Computed properties of GeSnSiC3 (P1)

This crystal was built from GeSi2C3 (Cm; itself made from C by substitution) by replacing 50% of the Si by Sn in an ordered pattern.

r2SCAN: meta-GGA DFT (our DFT code), gave the structure
HSE06: hybrid DFT (our DFT code), at the r2SCAN geometry
PBEsol: plane-wave DFT (our DFT code), relaxed for itself

Computing times, on virtual CPUs of a shared AMD EPYC server
Method | k-points | One run
r2SCAN (our DFT code) | 7×7×6 | 4.6 min on 1 CPU
r2SCAN (VASP) | 7×7×6 | not given
PBEsol (our DFT code) | 7×7×6 | 2.6 min on 1 CPU
r2SCAN+rVV10 (VASP) | 7×7×6 | not given
TASK (GPAW) | 7×7×6 | not given
PBE0 (our DFT code) | 4×4×3 | 1.9 min on 1 CPU
HSE06 (our DFT code) | 7×7×6 | 3.4 min on 6 CPUs
One run is the wall time to compute the 12-atom cell from scratch, at fixed geometry with those k-points, plus any analysis of its bands, orbitals and charges, which differs between methods.

The formation energy's elemental references include diamond-cubic C.

data_GeSnSiC3
_symmetry_space_group_name_H-M 'P1'
_symmetry_Int_Tables_number 1
_cell_length_a 5.682
_cell_length_b 5.698
_cell_length_c 5.865
_cell_angle_alpha 100.9
_cell_angle_beta 100.88
_cell_angle_gamma 118.14
loop_
_atom_site_label
_atom_site_fract_x
_atom_site_fract_y
_atom_site_fract_z
C1 0.974 0.0255 0.0398
C2 0.4493 0.4779 0.4982
C3 0.193 0.7955 0.5038
C4 0.6562 0.2969 0.024
C5 0.7507 0.0972 0.1118
C6 0.2331 0.5578 0.5684
Sn1 0.88 0.8531 0.6391
Si1 0.3682 0.3239 0.151
Sn2 0.3576 0.6845 0.9692
Si2 0.8741 0.2215 0.4604
Ge1 0.9931 0.71 0.1445
Ge2 0.5208 0.2061 0.6398

Method | Band gap (eV) | Formation energy (eV/atom) | Volume per atom (Å³) | Harmonic-mean electron mass (m_e)
r2SCAN | 0.20 | 0.618 | 12.97 | n/a
HSE06 | 0.64 | n/a | n/a | 0.302
PBEsol | 0.00 | 0.599 | 12.85 | n/a

PBE0 typically makes a semiconductor's gap 0.5 eV too wide. The hybrid PBE0 in our DFT code disagrees on the band gap, giving 1.29 eV.

At 0 K, the machine-learned potential PET-OMat-S finds no imaginary vibration at the zone centre. In r2SCAN it is unstable against its elements.